Relaxed structures: TiSn3SSe7

Biaxial strain was applied to TiSn3SSe7 in the (0001) plane. Positive strain is tensile. The atoms and the rest of the lattice relaxed, so that the only stress is the imposed one.

TiSn3SSe7 (P3m1), relaxed in HSE06+D3 (VASP):
{"group": "P3m1", "cell": {"a": 3.73, "c": 25.106}, "sites": [["S", "1a", 0, 0, 0.4348], ["Se", "1a", 0, 0, 0.1957], ["Se", "1a", 0, 0, 0.6852], ["Se", "1a", 0, 0, 0.9416], ["Se", "1c", "2/3", "1/3", 0.0682], ["Se", "1c", "2/3", "1/3", 0.3099], ["Se", "1c", "2/3", "1/3", 0.5548], ["Se", "1c", "2/3", "1/3", 0.8118], ["Sn", "1b", "1/3", "2/3", 0.005], ["Sn", "1b", "1/3", "2/3", 0.4917], ["Sn", "1b", "1/3", "2/3", 0.7485], ["Ti", "1b", "1/3", "2/3", 0.2529]]}

TiSn3SSe7 (P3m1), relaxed in rVV10 (our DFT code):
{"group": "P3m1", "cell": {"a": 3.829, "c": 24.184}, "sites": [["S", "1a", 0, 0, 0.4297], ["Se", "1a", 0, 0, 0.1939], ["Se", "1a", 0, 0, 0.6801], ["Se", "1a", 0, 0, 0.9376], ["Se", "1c", "2/3", "1/3", 0.0733], ["Se", "1c", "2/3", "1/3", 0.3133], ["Se", "1c", "2/3", "1/3", 0.5582], ["Se", "1c", "2/3", "1/3", 0.8159], ["Sn", "1b", "1/3", "2/3", 0.0055], ["Sn", "1b", "1/3", "2/3", 0.4906], ["Sn", "1b", "1/3", "2/3", 0.7481], ["Ti", "1b", "1/3", "2/3", 0.2538]]}

TiSn3SSe7 (P3m1), -1.5% biaxial strain in the (0001) plane, relaxed in HSE06+D3 (VASP):
{"group": "P3m1", "cell": {"a": 3.674, "c": 25.359}, "sites": [["S", "1a", 0, 0, 0.4346], ["Se", "1a", 0, 0, 0.1954], ["Se", "1a", 0, 0, 0.685], ["Se", "1a", 0, 0, 0.9415], ["Se", "1c", "2/3", "1/3", 0.0684], ["Se", "1c", "2/3", "1/3", 0.3102], ["Se", "1c", "2/3", "1/3", 0.5549], ["Se", "1c", "2/3", "1/3", 0.8119], ["Sn", "1b", "1/3", "2/3", 0.005], ["Sn", "1b", "1/3", "2/3", 0.4917], ["Sn", "1b", "1/3", "2/3", 0.7485], ["Ti", "1b", "1/3", "2/3", 0.2529]]}

TiSn3SSe7 (P3m1), -1.5% biaxial strain in the (0001) plane, relaxed in rVV10 (our DFT code):
{"group": "P3m1", "cell": {"a": 3.772, "c": 24.541}, "sites": [["S", "1a", 0, 0, 0.4298], ["Se", "1a", 0, 0, 0.1936], ["Se", "1a", 0, 0, 0.6805], ["Se", "1a", 0, 0, 0.9379], ["Se", "1c", "2/3", "1/3", 0.0732], ["Se", "1c", "2/3", "1/3", 0.3135], ["Se", "1c", "2/3", "1/3", 0.5579], ["Se", "1c", "2/3", "1/3", 0.8157], ["Sn", "1b", "1/3", "2/3", 0.0056], ["Sn", "1b", "1/3", "2/3", 0.4906], ["Sn", "1b", "1/3", "2/3", 0.7481], ["Ti", "1b", "1/3", "2/3", 0.2537]]}

TiSn3SSe7 (P3m1), -1.5% biaxial strain in the (0001) plane, relaxed in r2SCAN+D3(BJ) (our DFT code):
{"group": "P3m1", "cell": {"a": 3.687, "c": 24.833}, "sites": [["S", "1a", 0, 0, 0.4318], ["Se", "1a", 0, 0, 0.1944], ["Se", "1a", 0, 0, 0.6831], ["Se", "1a", 0, 0, 0.9407], ["Se", "1c", "2/3", "1/3", 0.071], ["Se", "1c", "2/3", "1/3", 0.3119], ["Se", "1c", "2/3", "1/3", 0.5556], ["Se", "1c", "2/3", "1/3", 0.8134], ["Sn", "1b", "1/3", "2/3", 0.0059], ["Sn", "1b", "1/3", "2/3", 0.4906], ["Sn", "1b", "1/3", "2/3", 0.7483], ["Ti", "1b", "1/3", "2/3", 0.2533]]}

TiSn3SSe7 (P3m1), -0.75% biaxial strain in the (0001) plane, relaxed in HSE06+D3 (VASP):
{"group": "P3m1", "cell": {"a": 3.702, "c": 25.224}, "sites": [["S", "1a", 0, 0, 0.4347], ["Se", "1a", 0, 0, 0.1955], ["Se", "1a", 0, 0, 0.6851], ["Se", "1a", 0, 0, 0.9415], ["Se", "1c", "2/3", "1/3", 0.0683], ["Se", "1c", "2/3", "1/3", 0.3101], ["Se", "1c", "2/3", "1/3", 0.5549], ["Se", "1c", "2/3", "1/3", 0.8119], ["Sn", "1b", "1/3", "2/3", 0.0049], ["Sn", "1b", "1/3", "2/3", 0.4917], ["Sn", "1b", "1/3", "2/3", 0.7485], ["Ti", "1b", "1/3", "2/3", 0.2529]]}

TiSn3SSe7 (P3m1), -0.75% biaxial strain in the (0001) plane, relaxed in rVV10 (our DFT code):
{"group": "P3m1", "cell": {"a": 3.801, "c": 24.363}, "sites": [["S", "1a", 0, 0, 0.4297], ["Se", "1a", 0, 0, 0.1938], ["Se", "1a", 0, 0, 0.6803], ["Se", "1a", 0, 0, 0.9377], ["Se", "1c", "2/3", "1/3", 0.0732], ["Se", "1c", "2/3", "1/3", 0.3134], ["Se", "1c", "2/3", "1/3", 0.558], ["Se", "1c", "2/3", "1/3", 0.8158], ["Sn", "1b", "1/3", "2/3", 0.0056], ["Sn", "1b", "1/3", "2/3", 0.4906], ["Sn", "1b", "1/3", "2/3", 0.7481], ["Ti", "1b", "1/3", "2/3", 0.2537]]}

TiSn3SSe7 (P3m1), -0.75% biaxial strain in the (0001) plane, relaxed in r2SCAN+D3(BJ) (our DFT code):
{"group": "P3m1", "cell": {"a": 3.715, "c": 24.706}, "sites": [["S", "1a", 0, 0, 0.4318], ["Se", "1a", 0, 0, 0.1946], ["Se", "1a", 0, 0, 0.6832], ["Se", "1a", 0, 0, 0.9407], ["Se", "1c", "2/3", "1/3", 0.071], ["Se", "1c", "2/3", "1/3", 0.3117], ["Se", "1c", "2/3", "1/3", 0.5554], ["Se", "1c", "2/3", "1/3", 0.8134], ["Sn", "1b", "1/3", "2/3", 0.0059], ["Sn", "1b", "1/3", "2/3", 0.4906], ["Sn", "1b", "1/3", "2/3", 0.7483], ["Ti", "1b", "1/3", "2/3", 0.2533]]}

TiSn3SSe7 (P3m1), +0.75% biaxial strain in the (0001) plane, relaxed in HSE06+D3 (VASP):
{"group": "P3m1", "cell": {"a": 3.758, "c": 24.991}, "sites": [["S", "1a", 0, 0, 0.435], ["Se", "1a", 0, 0, 0.196], ["Se", "1a", 0, 0, 0.6852], ["Se", "1a", 0, 0, 0.9416], ["Se", "1c", "2/3", "1/3", 0.068], ["Se", "1c", "2/3", "1/3", 0.3097], ["Se", "1c", "2/3", "1/3", 0.5547], ["Se", "1c", "2/3", "1/3", 0.8117], ["Sn", "1b", "1/3", "2/3", 0.0048], ["Sn", "1b", "1/3", "2/3", 0.4918], ["Sn", "1b", "1/3", "2/3", 0.7485], ["Ti", "1b", "1/3", "2/3", 0.2529]]}

TiSn3SSe7 (P3m1), +0.75% biaxial strain in the (0001) plane, relaxed in rVV10 (our DFT code):
{"group": "P3m1", "cell": {"a": 3.858, "c": 23.992}, "sites": [["S", "1a", 0, 0, 0.4295], ["Se", "1a", 0, 0, 0.194], ["Se", "1a", 0, 0, 0.6799], ["Se", "1a", 0, 0, 0.9373], ["Se", "1c", "2/3", "1/3", 0.0735], ["Se", "1c", "2/3", "1/3", 0.3132], ["Se", "1c", "2/3", "1/3", 0.5584], ["Se", "1c", "2/3", "1/3", 0.8161], ["Sn", "1b", "1/3", "2/3", 0.0055], ["Sn", "1b", "1/3", "2/3", 0.4906], ["Sn", "1b", "1/3", "2/3", 0.7481], ["Ti", "1b", "1/3", "2/3", 0.2538]]}

TiSn3SSe7 (P3m1), +0.75% biaxial strain in the (0001) plane, relaxed in r2SCAN+D3(BJ) (our DFT code):
{"group": "P3m1", "cell": {"a": 3.771, "c": 24.428}, "sites": [["S", "1a", 0, 0, 0.4318], ["Se", "1a", 0, 0, 0.1951], ["Se", "1a", 0, 0, 0.6831], ["Se", "1a", 0, 0, 0.9408], ["Se", "1c", "2/3", "1/3", 0.071], ["Se", "1c", "2/3", "1/3", 0.3115], ["Se", "1c", "2/3", "1/3", 0.5553], ["Se", "1c", "2/3", "1/3", 0.8133], ["Sn", "1b", "1/3", "2/3", 0.006], ["Sn", "1b", "1/3", "2/3", 0.4904], ["Sn", "1b", "1/3", "2/3", 0.7482], ["Ti", "1b", "1/3", "2/3", 0.2534]]}

TiSn3SSe7 (P3m1), +1.5% biaxial strain in the (0001) plane, relaxed in HSE06+D3 (VASP):
{"group": "P3m1", "cell": {"a": 3.786, "c": 24.84}, "sites": [["S", "1a", 0, 0, 0.4351], ["Se", "1a", 0, 0, 0.1962], ["Se", "1a", 0, 0, 0.6852], ["Se", "1a", 0, 0, 0.9415], ["Se", "1c", "2/3", "1/3", 0.0679], ["Se", "1c", "2/3", "1/3", 0.3096], ["Se", "1c", "2/3", "1/3", 0.5548], ["Se", "1c", "2/3", "1/3", 0.8117], ["Sn", "1b", "1/3", "2/3", 0.0047], ["Sn", "1b", "1/3", "2/3", 0.4919], ["Sn", "1b", "1/3", "2/3", 0.7485], ["Ti", "1b", "1/3", "2/3", 0.253]]}

TiSn3SSe7 (P3m1), +1.5% biaxial strain in the (0001) plane, relaxed in rVV10 (our DFT code):
{"group": "P3m1", "cell": {"a": 3.887, "c": 23.795}, "sites": [["S", "1a", 0, 0, 0.4295], ["Se", "1a", 0, 0, 0.1941], ["Se", "1a", 0, 0, 0.6797], ["Se", "1a", 0, 0, 0.937], ["Se", "1c", "2/3", "1/3", 0.0735], ["Se", "1c", "2/3", "1/3", 0.3132], ["Se", "1c", "2/3", "1/3", 0.5586], ["Se", "1c", "2/3", "1/3", 0.8163], ["Sn", "1b", "1/3", "2/3", 0.0053], ["Sn", "1b", "1/3", "2/3", 0.4907], ["Sn", "1b", "1/3", "2/3", 0.748], ["Ti", "1b", "1/3", "2/3", 0.2539]]}

TiSn3SSe7 (P3m1), +1.5% biaxial strain in the (0001) plane, relaxed in r2SCAN+D3(BJ) (our DFT code):
{"group": "P3m1", "cell": {"a": 3.799, "c": 24.281}, "sites": [["S", "1a", 0, 0, 0.4318], ["Se", "1a", 0, 0, 0.1953], ["Se", "1a", 0, 0, 0.683], ["Se", "1a", 0, 0, 0.9407], ["Se", "1c", "2/3", "1/3", 0.071], ["Se", "1c", "2/3", "1/3", 0.3115], ["Se", "1c", "2/3", "1/3", 0.5553], ["Se", "1c", "2/3", "1/3", 0.8133], ["Sn", "1b", "1/3", "2/3", 0.0059], ["Sn", "1b", "1/3", "2/3", 0.4904], ["Sn", "1b", "1/3", "2/3", 0.7482], ["Ti", "1b", "1/3", "2/3", 0.2535]]}

TiSn3SSe7 (P3m1), +1.5% biaxial strain in the (0001) plane, other dimensions held, relaxed in HSE06+D3 (VASP):
{"group": "P3m1", "cell": {"a": 3.786, "c": 25.104}, "sites": [["S", "1a", 0, 0, 0.4357], ["Se", "1a", 0, 0, 0.1969], ["Se", "1a", 0, 0, 0.6856], ["Se", "1a", 0, 0, 0.9421], ["Se", "1c", "2/3", "1/3", 0.0673], ["Se", "1c", "2/3", "1/3", 0.3092], ["Se", "1c", "2/3", "1/3", 0.5542], ["Se", "1c", "2/3", "1/3", 0.8109], ["Sn", "1b", "1/3", "2/3", 0.0048], ["Sn", "1b", "1/3", "2/3", 0.4919], ["Sn", "1b", "1/3", "2/3", 0.7483], ["Ti", "1b", "1/3", "2/3", 0.2531]]}

TiSn3SSe7 (P3m1), +1.5% biaxial strain in the (0001) plane, other dimensions held, relaxed in rVV10 (our DFT code):
{"group": "P3m1", "cell": {"a": 3.887, "c": 24.182}, "sites": [["S", "1a", 0, 0, 0.4303], ["Se", "1a", 0, 0, 0.1949], ["Se", "1a", 0, 0, 0.6807], ["Se", "1a", 0, 0, 0.938], ["Se", "1c", "2/3", "1/3", 0.0726], ["Se", "1c", "2/3", "1/3", 0.3124], ["Se", "1c", "2/3", "1/3", 0.5576], ["Se", "1c", "2/3", "1/3", 0.8153], ["Sn", "1b", "1/3", "2/3", 0.0054], ["Sn", "1b", "1/3", "2/3", 0.4907], ["Sn", "1b", "1/3", "2/3", 0.7481], ["Ti", "1b", "1/3", "2/3", 0.2539]]}

TiSn3SSe7 (P3m1), +1.5% biaxial strain in the (0001) plane, other dimensions held, relaxed in r2SCAN+D3(BJ) (our DFT code):
{"group": "P3m1", "cell": {"a": 3.799, "c": 24.571}, "sites": [["S", "1a", 0, 0, 0.4323], ["Se", "1a", 0, 0, 0.1958], ["Se", "1a", 0, 0, 0.6837], ["Se", "1a", 0, 0, 0.9416], ["Se", "1c", "2/3", "1/3", 0.0705], ["Se", "1c", "2/3", "1/3", 0.3108], ["Se", "1c", "2/3", "1/3", 0.5544], ["Se", "1c", "2/3", "1/3", 0.8127], ["Sn", "1b", "1/3", "2/3", 0.0061], ["Sn", "1b", "1/3", "2/3", 0.4903], ["Sn", "1b", "1/3", "2/3", 0.7482], ["Ti", "1b", "1/3", "2/3", 0.2534]]}
